Relaxed structures: TaPdCu4

In TaPdCu4, one Pd atom in 4 was replaced by Ag or Pt. All runs used one cell of 24 atoms, in which the atoms and the lattice relaxed.

TaPdCu4 (F-43m), relaxed in TM (VASP):
{"group": "F-43m", "cell": {"a": 6.719}, "sites": [["Cu", "16e", 0.1248, 0.1248, 0.3752], ["Pd", "4d", 0.25, 0.25, 0.75], ["Ta", "4a", 0, 0, 0]]}

TaPdCu4 (F-43m), relaxed in HISS (our DFT code):
{"group": "F-43m", "cell": {"a": 6.763}, "sites": [["Cu", "16e", 0.1248, 0.1248, 0.3752], ["Pd", "4d", 0.25, 0.25, 0.75], ["Ta", "4a", 0, 0, 0]]}

Ag substituting for Pd in TaPdCu4 (F-43m), 1 in 4, relaxed in r2SCAN (our DFT code):
{"group": "P-43m", "cell": {"a": 6.763}, "sites": [["Ag", "1b", 0.5, 0.5, 0.5], ["Cu", "4e", 0.1253, 0.1253, 0.1253], ["Cu", "12i", 0.125, 0.3749, 0.3749], ["Pd", "3d", 0, 0, 0.5], ["Ta", "4e", 0.2441, 0.2441, 0.7559]]}

Ag substituting for Pd in TaPdCu4 (F-43m), 1 in 4, relaxed in PBEsol (our DFT code):
{"group": "P-43m", "cell": {"a": 6.734}, "sites": [["Ag", "1b", 0.5, 0.5, 0.5], ["Cu", "4e", 0.1252, 0.1252, 0.1252], ["Cu", "12i", 0.1249, 0.3749, 0.3749], ["Pd", "3d", 0, 0, 0.5], ["Ta", "4e", 0.2444, 0.2444, 0.7556]]}

Ag substituting for Pd in TaPdCu4 (F-43m), 1 in 4, relaxed in TM (VASP):
{"group": "P-43m", "cell": {"a": 6.734}, "sites": [["Ag", "1b", 0.5, 0.5, 0.5], ["Cu", "4e", 0.1252, 0.1252, 0.1252], ["Cu", "12i", 0.1249, 0.3749, 0.3749], ["Pd", "3d", 0, 0, 0.5], ["Ta", "4e", 0.2447, 0.2447, 0.7553]]}

Ag substituting for Pd in TaPdCu4 (F-43m), 1 in 4, relaxed in r2SCAN+SOC (our DFT code):
{"group": "P-43m", "cell": {"a": 6.763}, "sites": [["Ag", "1b", 0.5, 0.5, 0.5], ["Cu", "4e", 0.1253, 0.1253, 0.1253], ["Cu", "12i", 0.125, 0.375, 0.375], ["Pd", "3d", 0, 0, 0.5], ["Ta", "4e", 0.2441, 0.2441, 0.7559]]}

Ag substituting for Pd in TaPdCu4 (F-43m), 1 in 4, relaxed in HSE06 (our DFT code):
{"group": "P-43m", "cell": {"a": 6.802}, "sites": [["Ag", "1b", 0.5, 0.5, 0.5], ["Cu", "4e", 0.1254, 0.1254, 0.1254], ["Cu", "12i", 0.125, 0.3749, 0.3749], ["Pd", "3d", 0, 0, 0.5], ["Ta", "4e", 0.2421, 0.2421, 0.7579]]}

Ag substituting for Pd in TaPdCu4 (F-43m), 1 in 4, relaxed in HISS (our DFT code):
{"group": "P-43m", "cell": {"a": 6.785}, "sites": [["Ag", "1b", 0.5, 0.5, 0.5], ["Cu", "4e", 0.1254, 0.1254, 0.1254], ["Cu", "12i", 0.125, 0.3749, 0.3749], ["Pd", "3d", 0, 0, 0.5], ["Ta", "4e", 0.2417, 0.2417, 0.7583]]}

Pt substituting for Pd in TaPdCu4 (F-43m), 1 in 4, relaxed in r2SCAN (our DFT code):
{"group": "P-43m", "cell": {"a": 6.745}, "sites": [["Cu", "4e", 0.1249, 0.1249, 0.1249], ["Cu", "12i", 0.1243, 0.3744, 0.3744], ["Pd", "3d", 0, 0, 0.5], ["Pt", "1b", 0.5, 0.5, 0.5], ["Ta", "4e", 0.2521, 0.2521, 0.7479]]}

Pt substituting for Pd in TaPdCu4 (F-43m), 1 in 4, relaxed in PBEsol (our DFT code):
{"group": "P-43m", "cell": {"a": 6.717}, "sites": [["Cu", "4e", 0.1249, 0.1249, 0.1249], ["Cu", "12i", 0.1244, 0.3744, 0.3744], ["Pd", "3d", 0, 0, 0.5], ["Pt", "1b", 0.5, 0.5, 0.5], ["Ta", "4e", 0.2519, 0.2519, 0.7481]]}

Pt substituting for Pd in TaPdCu4 (F-43m), 1 in 4, relaxed in r2SCAN+SOC (our DFT code):
{"group": "P-43m", "cell": {"a": 6.743}, "sites": [["Cu", "4e", 0.1249, 0.1249, 0.1249], ["Cu", "12i", 0.1243, 0.3744, 0.3744], ["Pd", "3d", 0, 0, 0.5], ["Pt", "1b", 0.5, 0.5, 0.5], ["Ta", "4e", 0.2521, 0.2521, 0.7479]]}

Pt substituting for Pd in TaPdCu4 (F-43m), 1 in 4, relaxed in HSE06 (our DFT code):
{"group": "P-43m", "cell": {"a": 6.778}, "sites": [["Cu", "4e", 0.1249, 0.1249, 0.1249], ["Cu", "12i", 0.1243, 0.3743, 0.3743], ["Pd", "3d", 0, 0, 0.5], ["Pt", "1b", 0.5, 0.5, 0.5], ["Ta", "4e", 0.2531, 0.2531, 0.7469]]}

Pt substituting for Pd in TaPdCu4 (F-43m), 1 in 4, relaxed in HISS (our DFT code):
{"group": "P-43m", "cell": {"a": 6.76}, "sites": [["Cu", "4e", 0.125, 0.125, 0.125], ["Cu", "12i", 0.1244, 0.3743, 0.3743], ["Pd", "3d", 0, 0, 0.5], ["Pt", "1b", 0.5, 0.5, 0.5], ["Ta", "4e", 0.2533, 0.2533, 0.7467]]}
